Relaxed structures: CsKMoF6

In CsKMoF6, every Mo atom was replaced by Cr, Ru or W. Each began in the structure of CsKMoF6, and the atoms and the lattice relaxed within its symmetry.

CsKCrF6 (F-43m), held on the lattice of CsKMoF6, spin-polarized, relaxed in LDA (VASP):
{"group": "F-43m", "cell": {"a": 8.462}, "sites": [["Cr", "4a", 0, 0, 0], ["Cs", "4d", 0.25, 0.25, 0.75], ["F", "24f", 0, 0, 0.2146], ["K", "4c", 0.25, 0.25, 0.25]]}
